Relaxed structures: Ag2AuGaF6

One point defect at a time was put into Ag2AuGaF6: F vacancy (2-fold site); Cu interstitial; O interstitial. The perfect cell has 30 atoms. Its lattice was held, and the atoms relaxed.

Ag2AuGaF6 (C2/m), relaxed in r2SCAN:
{"group": "C2/m", "cell": {"a": 6.994, "b": 8.447, "c": 5.068, "beta": 110.94}, "sites": [["Ag", "4g", 0, 0.1726, 0], ["Au", "2c", 0, 0, 0.5], ["F", "4i", 0.1931, 0.5, 0.3009], ["F", "8j", 0.1533, 0.3427, 0.7434], ["Ga", "2d", 0, 0.5, 0.5]]}

Ag2AuGaF6 (C2/m), relaxed in r2SCAN+D3(BJ):
{"group": "C2/m", "cell": {"a": 6.95, "b": 8.359, "c": 5.035, "beta": 110.42}, "sites": [["Ag", "4g", 0, 0.1732, 0], ["Au", "2c", 0, 0, 0.5], ["F", "4i", 0.1923, 0.5, 0.2954], ["F", "8j", 0.1546, 0.3411, 0.7409], ["Ga", "2d", 0, 0.5, 0.5]]}

A neutral F vacancy (2-fold site) in Ag2AuGaF6 (C2/m), 30-atom cell, relaxed in r2SCAN:
29
Lattice="-5.1263 0 -4.7952 -5.3643 -4.2237 4.6696 -5.3643 4.2237 4.6696" pbc="T T T"
Au -5.746 0 -2.359
F -9.03 -1.353 -1.341
F -9.03 1.353 -1.341
Ag -7.026 -1.426 -0.27
Ag -7.026 1.426 -0.27
Ag -10.542 -2.77 -0.038
Ag -10.542 2.77 -0.038
F -8.482 -2.898 1.089
F -5.213 -1.346 1.128
F -5.213 1.346 1.128
F -8.482 2.898 1.089
F -9.696 0 1.276
F -2.885 0 1.307
Ga -11.369 0 2.249
Ga -4.47 0 2.242
Au -7.928 0 2.267
F -6.17 0 3.245
F -13.05 0 3.259
F -7.398 -2.93 3.436
F -10.727 -1.334 3.385
F -10.727 1.334 3.385
F -7.398 2.93 3.436
Ag -8.868 -1.486 4.725
Ag -8.868 1.486 4.725
F -6.92 -1.326 5.913
F -6.92 1.326 5.913
F -11.439 0 6.035
Ga -13.143 0 6.843
Au -9.7 0 7.088

A neutral F vacancy (2-fold site) in Ag2AuGaF6 (C2/m), 30-atom cell, relaxed in PBEsol:
29
Lattice="-5.1223 0 -4.7379 -5.3488 -4.2734 4.6018 -5.3488 4.2734 4.6018" pbc="T T T"
Ga -2.678 0 -2.394
Au -5.474 0 -2.275
F -9.006 -1.37 -1.267
F -9.006 1.37 -1.267
Ag -6.967 -1.395 -0.237
Ag -6.967 1.395 -0.237
F -8.458 -2.896 0.993
F -5.034 -1.326 1.033
F -5.034 1.326 1.033
F -8.458 2.896 0.993
F -9.657 0 1.273
F -2.632 0 1.52
Ga -11.388 0 2.169
Au -7.882 0 2.199
Ga -4.34 0 2.222
F -13.125 0 3.09
F -6.122 0 3.125
F -10.793 -1.334 3.349
F -10.793 1.334 3.349
F -7.517 -2.973 3.457
F -7.517 2.973 3.457
Ag -8.863 -1.394 4.604
Ag -8.863 1.394 4.604
Ag -5.425 -2.857 4.662
Ag -5.425 2.857 4.662
F -6.873 -1.336 5.739
F -6.873 1.336 5.739
F -11.566 0 6.034
Au -9.796 0 6.948

A neutral F vacancy (2-fold site) in Ag2AuGaF6 (C2/m), 30-atom cell, relaxed in r2SCAN+D3(BJ):
29
Lattice="-5.115 0 -4.8038 -5.3093 -4.1797 4.6318 -5.3093 4.1797 4.6318" pbc="T T T"
Au -5.671 0 -2.356
F -8.968 -1.351 -1.387
F -8.968 1.351 -1.387
Ag -6.983 -1.415 -0.298
Ag -6.983 1.415 -0.298
Ag -10.484 -2.739 -0.089
Ag -10.484 2.739 -0.089
F -8.435 -2.852 1.048
F -8.435 2.852 1.048
F -5.183 -1.344 1.111
F -5.183 1.344 1.111
F -9.624 0 1.208
F -2.849 0 1.266
Ga -11.287 0 2.194
Au -7.866 0 2.225
Ga -4.424 0 2.212
F -12.96 0 3.211
F -6.118 0 3.229
F -10.63 -1.331 3.32
F -10.63 1.331 3.32
F -7.335 -2.887 3.384
F -7.335 2.887 3.384
Ag -8.79 -1.467 4.674
Ag -8.79 1.467 4.674
F -6.862 -1.325 5.881
F -11.346 0 5.948
F -6.862 1.325 5.881
Ga -13.048 0 6.764
Au -9.615 0 7.026

A neutral Cu interstitial in Ag2AuGaF6 (C2/m), 30-atom cell, spin-polarized, relaxed in r2SCAN:
31
Lattice="-5.1263 0 -4.7952 -5.3643 -4.2237 4.6696 -5.3643 4.2237 4.6696" pbc="T T T"
Au -5.951 -0.018 -2.432
F -4.221 -0.017 -1.396
F -8.398 1.448 -1.449
F -8.796 -1.236 -1.068
Ag -10.497 2.613 -0.107
Ag -6.687 -1.256 0.107
Ag -6.858 1.514 0.195
F -8.618 -2.937 1.083
Cu -9.154 -1.08 1.145
F -4.787 1.326 1.148
F -8.609 2.892 1.13
F -2.541 -0.046 1.334
F -10.084 0.519 1.272
F -4.817 -1.35 1.443
Ga -11.674 0.113 2.259
Ga -7.929 4.147 2.277
Ga -4.139 0.087 2.426
Au -7.461 -0.06 2.511
F -10.865 -1.286 3.229
F -13.304 -0.084 3.235
F -7.324 -2.908 3.323
F -7.279 2.86 3.435
F -5.609 0.481 3.542
F -11.035 1.343 3.538
Ag -8.889 -1.414 4.485
Ag -8.945 1.409 4.473
Ag -5.491 -2.912 4.579
F -6.932 -1.208 5.75
F -11.641 -0.094 5.94
F -7.331 1.476 6.066
Au -9.885 -0.099 6.959

A neutral Cu interstitial in Ag2AuGaF6 (C2/m), 30-atom cell, spin-polarized, relaxed in PBEsol:
31
Lattice="-5.1223 0 -4.7379 -5.3488 -4.2734 4.6018 -5.3488 4.2734 4.6018" pbc="T T T"
Au -5.957 -0.015 -2.4
F -4.238 -0.014 -1.379
F -8.396 1.481 -1.434
F -8.847 -1.235 -1.07
Ag -10.474 2.705 -0.108
Ag -6.714 -1.269 0.066
Ag -6.842 1.459 0.162
F -8.574 -3.002 1.032
Cu -9.136 -1.158 1.145
F -4.772 1.377 1.082
F -8.562 2.905 1.088
F -10.006 0.489 1.237
F -2.54 -0.05 1.316
F -4.836 -1.316 1.369
Ga -11.613 0.113 2.207
Ga -7.91 4.177 2.252
Ga -4.164 0.119 2.381
Au -7.451 -0.056 2.469
F -10.839 -1.304 3.197
F -13.264 -0.071 3.174
F -7.319 -2.946 3.288
F -7.299 2.888 3.437
F -5.636 0.588 3.475
F -10.987 1.356 3.507
Ag -8.853 -1.393 4.413
Ag -5.481 -2.984 4.528
Ag -8.921 1.372 4.458
F -6.891 -1.219 5.64
F -11.588 -0.126 5.861
F -7.256 1.503 5.962
Au -9.844 -0.101 6.862

A neutral Cu interstitial in Ag2AuGaF6 (C2/m), 30-atom cell, spin-polarized, relaxed in r2SCAN+D3(BJ):
31
Lattice="-5.115 0 -4.8038 -5.3093 -4.1797 4.6318 -5.3093 4.1797 4.6318" pbc="T T T"
Au -5.923 -0.001 -2.454
F -8.365 1.452 -1.491
F -4.202 -0.006 -1.39
F -8.712 -1.243 -1.119
Ag -10.426 2.596 -0.158
Ag -6.636 -1.242 0.083
Ag -6.819 1.509 0.144
F -8.551 -2.918 1.032
Cu -9.094 -1.073 1.108
F -4.776 1.309 1.138
F -8.564 2.836 1.113
F -10.016 0.526 1.216
F -2.514 -0.02 1.292
F -4.78 -1.366 1.429
Ga -11.598 0.119 2.204
Ga -7.865 4.099 2.234
Ga -4.099 0.076 2.401
Au -7.405 -0.042 2.466
F -10.778 -1.291 3.149
F -13.214 -0.075 3.195
F -7.247 -2.861 3.257
F -7.204 2.823 3.393
F -5.56 0.435 3.537
F -10.937 1.33 3.481
Ag -8.822 -1.414 4.429
Ag -8.863 1.396 4.431
Ag -5.432 -2.854 4.529
F -6.882 -1.196 5.705
F -11.533 -0.112 5.844
F -7.266 1.489 6.036
Au -9.789 -0.103 6.89

A neutral O interstitial in Ag2AuGaF6 (C2/m), 30-atom cell, spin-polarized, relaxed in r2SCAN:
31
Lattice="-5.1263 0 -4.7952 -5.3643 -4.2237 4.6696 -5.3643 4.2237 4.6696" pbc="T T T"
Au -6.085 -0.017 -2.418
Ga -2.593 -0.004 -2.312
F -4.318 -0.024 -1.422
F -9.016 -1.36 -1.306
F -8.982 1.377 -1.334
Ag -6.961 -1.765 -0.207
Ag -6.93 1.787 -0.229
Ag -10.5 -2.783 -0.083
Ag -10.49 2.708 -0.056
O -7.371 0.016 0.622
F -8.566 -2.91 1.18
F -5.05 -1.36 1.219
F -5.018 1.364 1.188
F -8.545 2.884 1.194
F -2.739 -0.015 1.432
F -9.779 0.12 1.392
Ga -11.445 -0.007 2.223
Ga -4.491 0.006 2.36
Au -8.044 0.07 2.544
F -13.122 -0.071 3.233
F -10.719 -1.348 3.323
F -6.169 0.047 3.388
F -7.337 -2.885 3.492
F -10.797 1.224 3.488
F -7.328 2.902 3.522
Ag -8.885 -1.473 4.721
Ag -8.894 1.511 4.763
F -6.943 -1.335 5.89
F -6.998 1.392 6.009
F -11.589 -0.014 6.088
Au -9.806 -0.037 7.064

A neutral O interstitial in Ag2AuGaF6 (C2/m), 30-atom cell, spin-polarized, relaxed in PBEsol:
31
Lattice="-5.1223 0 -4.7379 -5.3488 -4.2734 4.6018 -5.3488 4.2734 4.6018" pbc="T T T"
Au -6.067 -0.014 -2.422
Ga -2.586 -0.01 -2.306
F -4.322 -0.02 -1.429
F -9.025 -1.371 -1.278
F -8.996 1.391 -1.3
Ag -6.88 1.707 -0.278
Ag -6.917 -1.682 -0.246
Ag -10.47 -2.875 -0.111
Ag -10.473 2.812 -0.084
O -7.406 0.023 0.627
F -8.512 -2.948 1.105
F -4.976 1.37 1.132
F -8.502 2.917 1.116
F -5.006 -1.36 1.159
F -2.716 -0.009 1.393
F -9.735 0.13 1.444
Ga -11.447 -0.003 2.198
Ga -4.471 0.008 2.322
Au -8.02 0.072 2.547
F -13.137 -0.077 3.173
F -10.752 -1.337 3.342
F -6.168 0.042 3.351
F -7.334 -2.932 3.453
F -10.85 1.244 3.485
F -7.338 2.929 3.479
Ag -8.848 -1.443 4.675
Ag -8.885 1.463 4.718
F -6.868 -1.362 5.792
F -6.938 1.409 5.892
F -11.546 -0.027 5.977
Au -9.792 -0.047 6.952

A neutral O interstitial in Ag2AuGaF6 (C2/m), 30-atom cell, spin-polarized, relaxed in r2SCAN+D3(BJ):
31
Lattice="-5.115 0 -4.8038 -5.3093 -4.1797 4.6318 -5.3093 4.1797 4.6318" pbc="T T T"
Au -6.062 -0.013 -2.419
Ga -2.592 0.002 -2.302
F -4.305 -0.018 -1.395
F -8.926 1.371 -1.371
F -8.954 -1.356 -1.343
Ag -6.902 1.814 -0.251
Ag -6.92 -1.787 -0.241
Ag -10.437 -2.747 -0.116
Ag -10.426 2.687 -0.096
O -7.278 0.014 0.572
F -8.524 -2.862 1.164
F -5.023 -1.369 1.211
F -4.998 1.367 1.182
F -8.51 2.847 1.181
F -9.711 0.096 1.271
F -2.713 -0.013 1.403
Ga -11.351 -0.011 2.144
Ga -4.459 0.004 2.336
Au -7.989 0.054 2.475
F -10.603 -1.354 3.222
F -13.011 -0.058 3.191
F -7.261 -2.838 3.448
F -6.126 0.039 3.368
F -10.664 1.218 3.386
F -7.252 2.862 3.475
Ag -8.823 -1.454 4.662
Ag -8.811 1.491 4.703
F -6.908 -1.339 5.855
F -11.489 -0.01 6.002
F -6.94 1.391 5.967
Au -9.708 -0.028 7.006
